Relaxed structures: ScRhCoIn

One point defect at a time was put into ScRhCoIn: Sc vacancy; Co vacancy; Sc-on-Rh antisite. The perfect cell has 32 atoms. Its lattice was held, and the atoms relaxed.

ScRhCoIn (F-43m), relaxed in r2SCAN+rVV10:
{"group": "F-43m", "cell": {"a": 6.266}, "sites": [["Co", "4d", 0.25, 0.25, 0.75], ["In", "4b", 0, 0, 0.5], ["Rh", "4c", 0.25, 0.25, 0.25], ["Sc", "4a", 0, 0, 0]]}

A neutral Sc vacancy in ScRhCoIn (F-43m), 32-atom cell, relaxed in r2SCAN:
{"group": "F-43m", "cell": {"a": 12.577}, "sites": [["Co", "16e", 0.1237, 0.1237, 0.6237], ["Co", "16e", 0.1238, 0.1238, 0.1238], ["In", "4c", 0.25, 0.25, 0.25], ["In", "4d", 0.25, 0.25, 0.75], ["In", "24f", 0, 0, 0.2461], ["Rh", "16e", 0.1241, 0.1241, 0.3759], ["Rh", "16e", 0.1242, 0.1242, 0.8758], ["Sc", "4b", 0, 0, 0.5], ["Sc", "24g", 0.0002, 0.25, 0.75]]}

A neutral Sc vacancy in ScRhCoIn (F-43m), 32-atom cell, relaxed in PBEsol:
{"group": "F-43m", "cell": {"a": 12.497}, "sites": [["Co", "16e", 0.1233, 0.1233, 0.1233], ["Co", "16e", 0.1239, 0.1239, 0.6239], ["In", "4c", 0.25, 0.25, 0.25], ["In", "4d", 0.25, 0.25, 0.75], ["In", "24f", 0, 0, 0.2469], ["Rh", "16e", 0.1236, 0.1236, 0.8764], ["Rh", "16e", 0.1242, 0.1242, 0.3758], ["Sc", "4b", 0, 0, 0.5], ["Sc", "24g", 0.0003, 0.25, 0.75]]}

A neutral Sc vacancy in ScRhCoIn (F-43m), 32-atom cell, relaxed in r2SCAN+rVV10:
{"group": "F-43m", "cell": {"a": 12.532}, "sites": [["Co", "16e", 0.1237, 0.1237, 0.1237], ["Co", "16e", 0.1238, 0.1238, 0.6238], ["In", "4c", 0.25, 0.25, 0.25], ["In", "4d", 0.25, 0.25, 0.75], ["In", "24f", 0, 0, 0.2463], ["Rh", "16e", 0.1239, 0.1239, 0.8761], ["Rh", "16e", 0.1242, 0.1242, 0.3758], ["Sc", "4b", 0, 0, 0.5], ["Sc", "24g", 0.0003, 0.25, 0.75]]}

A neutral Co vacancy in ScRhCoIn (F-43m), 32-atom cell, relaxed in r2SCAN:
{"group": "F-43m", "cell": {"a": 12.577}, "sites": [["Co", "4c", 0.25, 0.25, 0.25], ["Co", "24f", 0, 0, 0.25], ["In", "16e", 0.1246, 0.1246, 0.3754], ["In", "16e", 0.1256, 0.1256, 0.8744], ["Rh", "4a", 0, 0, 0], ["Rh", "4b", 0, 0, 0.5], ["Rh", "24g", 0.0024, 0.25, 0.25], ["Sc", "16e", 0.1252, 0.1252, 0.1252], ["Sc", "16e", 0.1271, 0.1271, 0.6271]]}

A neutral Co vacancy in ScRhCoIn (F-43m), 32-atom cell, relaxed in PBEsol:
{"group": "F-43m", "cell": {"a": 12.497}, "sites": [["Co", "4c", 0.25, 0.25, 0.25], ["Co", "24f", 0, 0, 0.2501], ["In", "16e", 0.1246, 0.1246, 0.3754], ["In", "16e", 0.1258, 0.1258, 0.8742], ["Rh", "4a", 0, 0, 0], ["Rh", "4b", 0, 0, 0.5], ["Rh", "24g", 0.0024, 0.25, 0.25], ["Sc", "16e", 0.1251, 0.1251, 0.1251], ["Sc", "16e", 0.1269, 0.1269, 0.6269]]}

A neutral Co vacancy in ScRhCoIn (F-43m), 32-atom cell, relaxed in r2SCAN+rVV10:
{"group": "F-43m", "cell": {"a": 12.532}, "sites": [["Co", "4c", 0.25, 0.25, 0.25], ["Co", "24f", 0, 0, 0.25], ["In", "16e", 0.1245, 0.1245, 0.3755], ["In", "16e", 0.1257, 0.1257, 0.8743], ["Rh", "4a", 0, 0, 0], ["Rh", "4b", 0, 0, 0.5], ["Rh", "24g", 0.0024, 0.25, 0.25], ["Sc", "16e", 0.1251, 0.1251, 0.1251], ["Sc", "16e", 0.1272, 0.1272, 0.6272]]}

A neutral Sc-on-Rh antisite in ScRhCoIn (F-43m), 32-atom cell, spin-polarized, relaxed in r2SCAN:
{"group": "F-43m", "cell": {"a": 12.577}, "sites": [["Co", "4c", 0.25, 0.25, 0.25], ["Co", "4d", 0.25, 0.25, 0.75], ["Co", "24f", 0, 0, 0.2448], ["In", "16e", 0.1235, 0.1235, 0.3765], ["In", "16e", 0.1287, 0.1287, 0.8713], ["Rh", "4b", 0, 0, 0.5], ["Rh", "24g", 0.0007, 0.25, 0.25], ["Sc", "4a", 0, 0, 0], ["Sc", "16e", 0.1242, 0.1242, 0.6242], ["Sc", "16e", 0.1308, 0.1308, 0.1308]]}

A neutral Sc-on-Rh antisite in ScRhCoIn (F-43m), 32-atom cell, spin-polarized, relaxed in PBEsol:
{"group": "F-43m", "cell": {"a": 12.497}, "sites": [["Co", "4c", 0.25, 0.25, 0.25], ["Co", "4d", 0.25, 0.25, 0.75], ["Co", "24f", 0, 0, 0.2451], ["In", "16e", 0.1231, 0.1231, 0.3769], ["In", "16e", 0.128, 0.128, 0.872], ["Rh", "4b", 0, 0, 0.5], ["Rh", "24g", 0.0004, 0.25, 0.25], ["Sc", "4a", 0, 0, 0], ["Sc", "16e", 0.1242, 0.1242, 0.6242], ["Sc", "16e", 0.1305, 0.1305, 0.1305]]}

A neutral Sc-on-Rh antisite in ScRhCoIn (F-43m), 32-atom cell, spin-polarized, relaxed in r2SCAN+rVV10:
{"group": "F-43m", "cell": {"a": 12.532}, "sites": [["Co", "4c", 0.25, 0.25, 0.25], ["Co", "4d", 0.25, 0.25, 0.75], ["Co", "24f", 0, 0, 0.2451], ["In", "16e", 0.1235, 0.1235, 0.3765], ["In", "16e", 0.1286, 0.1286, 0.8714], ["Rh", "4b", 0, 0, 0.5], ["Rh", "24g", 0.0006, 0.25, 0.25], ["Sc", "4a", 0, 0, 0], ["Sc", "16e", 0.1242, 0.1242, 0.6242], ["Sc", "16e", 0.1305, 0.1305, 0.1305]]}
